Trigonal Ta2Si4C5 from first principles

Ta2Si4C5 was built from Zr2Si4C5 (R-3m; itself made from Al4Hf2C5 by substitution) by replacing Zr by Ta.

We optimised the atoms and lattice with plane-wave rVV10 in the DFT code, keeping the symmetry.

Computing times, on virtual CPUs of a shared Intel Xeon (Granite Rapids) server
Method | k-points | One run
rVV10 | 12×12×12 | 2.3 min on 1 CPU
r2SCAN | 12×12×12 | 3.5 min on 2 CPUs
One run is the wall time to compute the 11-atom cell from scratch, at fixed geometry with those k-points, plus any analysis of its bands, orbitals and charges, which differs between methods.

A machine-learned potential finds that this structure, once disturbed, distorts and gains at least 149 meV per atom. The density of states is a broadened average over interpolated bands, and can be 20% or more from the value at the Fermi level itself. The formation energy's elemental references include diamond-cubic C. The geometry comes from the rVV10 functional, which tends to make lattice constants too large, by up to about 3%.

{"space_group": "R-3m (No. 166, hexagonal axes)", "abc_angstrom": [3.1, 3.1, 45.821], "angles": [90, 90, 120], "sites": [["C", "6c", 0, 0, 0.2687], ["C", "3a", 0, 0, 0], ["C", "6c", 0, 0, 0.1218], ["Si", "6c", 0, 0, 0.081], ["Si", "6c", 0, 0, 0.1957], ["Ta", "6c", 0, 0, 0.3594]]}

Property | rVV10
Formation energy (eV/atom) | 0.006
Volume per atom (Å³) | 11.56
Density of states within 0.4 eV of E_F (states/eV per atom) | 0.18

It has no band gap in rVV10.